Relaxed structures: Ta2O5

Biaxial strain was applied to Ta2O5 in the (001) plane. Positive strain is tensile. The atoms and the rest of the lattice relaxed, so that the only stress is the imposed one.

Ta2O5 (C2/c), -1.2% biaxial strain in the (001) plane, relaxed in r2SCAN (VASP):
{"group": "C2/c", "cell": {"a": 12.691, "b": 4.814, "c": 5.594, "beta": 103.74}, "sites": [["O", "4e", 0, 0.0931, 0.25], ["O", "8f", 0.1081, 0.4455, 0.975], ["O", "8f", 0.2052, 0.0705, 0.6269], ["Ta", "8f", 0.14, 0.2473, 0.2647]]}

Ta2O5 (C2/c), -1.2% biaxial strain in the (001) plane, relaxed in PBEsol (VASP):
{"group": "C2/c", "cell": {"a": 12.684, "b": 4.813, "c": 5.58, "beta": 103.59}, "sites": [["O", "4e", 0, 0.092, 0.75], ["O", "8f", 0.1085, 0.4478, 0.4782], ["O", "8f", 0.2055, 0.0705, 0.1271], ["Ta", "8f", 0.1403, 0.2463, 0.7677]]}

Ta2O5 (C2/c), +1.2% biaxial strain in the (001) plane, relaxed in r2SCAN (VASP):
{"group": "C2/c", "cell": {"a": 12.999, "b": 4.931, "c": 5.492, "beta": 103.87}, "sites": [["O", "4e", 0, 0.112, 0.75], ["O", "8f", 0.1123, 0.4449, 0.4743], ["O", "8f", 0.2046, 0.0711, 0.1278], ["Ta", "8f", 0.1404, 0.2454, 0.7675]]}

Ta2O5 (C2/c), +1.2% biaxial strain in the (001) plane, relaxed in PBEsol (VASP):
{"group": "C2/c", "cell": {"a": 12.992, "b": 4.93, "c": 5.479, "beta": 103.79}, "sites": [["O", "4e", 0, 0.1124, 0.75], ["O", "8f", 0.1129, 0.4465, 0.4764], ["O", "8f", 0.2049, 0.0716, 0.1286], ["Ta", "8f", 0.1408, 0.2445, 0.7696]]}

Ta2O5 (C2/c), +2.4% biaxial strain in the (001) plane, relaxed in r2SCAN (VASP):
{"group": "C2/c", "cell": {"a": 13.153, "b": 4.99, "c": 5.444, "beta": 103.91}, "sites": [["O", "4e", 0, 0.1208, 0.25], ["O", "8f", 0.1145, 0.4449, 0.9744], ["O", "8f", 0.2039, 0.071, 0.6277], ["Ta", "8f", 0.1405, 0.2449, 0.2693]]}

Ta2O5 (C2/c), +2.4% biaxial strain in the (001) plane, relaxed in PBEsol (VASP):
{"group": "C2/c", "cell": {"a": 13.146, "b": 4.989, "c": 5.433, "beta": 103.87}, "sites": [["O", "4e", 0, 0.1221, 0.25], ["O", "8f", 0.1153, 0.4462, 0.976], ["O", "8f", 0.2044, 0.0718, 0.6289], ["Ta", "8f", 0.141, 0.2441, 0.271]]}

Ta2O5 (C2/c), +2.4% biaxial strain in the (001) plane, other dimensions held, relaxed in r2SCAN (VASP):
{"group": "C2/c", "cell": {"a": 13.153, "b": 4.99, "c": 5.55, "beta": 104.12}, "sites": [["O", "4e", 0, 0.1247, 0.75], ["O", "8f", 0.1151, 0.449, 0.4816], ["O", "8f", 0.204, 0.0675, 0.1257], ["Ta", "8f", 0.1411, 0.2465, 0.769]]}

Ta2O5 (C2/c), +2.4% biaxial strain in the (001) plane, other dimensions held, relaxed in PBEsol (VASP):
{"group": "C2/c", "cell": {"a": 13.146, "b": 4.989, "c": 5.536, "beta": 104.01}, "sites": [["O", "4e", 0, 0.1262, 0.25], ["O", "8f", 0.1159, 0.4505, 0.9837], ["O", "8f", 0.2043, 0.0679, 0.6263], ["Ta", "8f", 0.1416, 0.2459, 0.2714]]}
